Relaxed structures: Mo3IrO8

Biaxial strain was applied to Mo3IrO8 in the (0001) plane. Positive strain is tensile. Indices refer to the conventional cell of the ordered crystal (R-3). On the cubic axes of the simpler crystal in which Mo and Ir aren't told apart, (0001) is of the type {111}. The atoms and the rest of the lattice relaxed, so that the only stress is the imposed one.

Mo3IrO8 (R-3), -0.8% biaxial strain in the (0001) plane, spin-polarized, relaxed in PBE:
{"group": "R-3", "cell": {"a": 6.998, "c": 8.689}, "sites": [["Ir", "3b", 0, 0, 0.5], ["Mo", "9d", 0, 0.5, 0.5], ["O", "6c", 0, 0, 0.1523], ["O", "18f", 0.0394, 0.2709, 0.6158]]}

Mo3IrO8 (R-3), -1.6% biaxial strain in the (0001) plane, spin-polarized, relaxed in PBE:
{"group": "R-3", "cell": {"a": 6.942, "c": 8.741}, "sites": [["Ir", "3b", 0, 0, 0.5], ["Mo", "9d", 0, 0.5, 0.5], ["O", "6c", 0, 0, 0.1517], ["O", "18f", 0.0393, 0.2706, 0.6164]]}

Mo3IrO8 (R-3), -2.4% biaxial strain in the (0001) plane, spin-polarized, relaxed in PBE:
{"group": "R-3", "cell": {"a": 6.886, "c": 8.786}, "sites": [["Ir", "3b", 0, 0, 0.5], ["Mo", "9d", 0, 0.5, 0.5], ["O", "6c", 0, 0, 0.151], ["O", "18f", 0.0396, 0.2704, 0.6172]]}

Mo3IrO8 (R-3), -2.4% biaxial strain in the (0001) plane, other dimensions held, spin-polarized, relaxed in PBE:
{"group": "R-3", "cell": {"a": 6.886, "c": 8.638}, "sites": [["Ir", "3b", 0, 0, 0.5], ["Mo", "9d", 0, 0.5, 0.5], ["O", "6c", 0, 0, 0.1502], ["O", "18f", 0.0381, 0.2699, 0.6169]]}
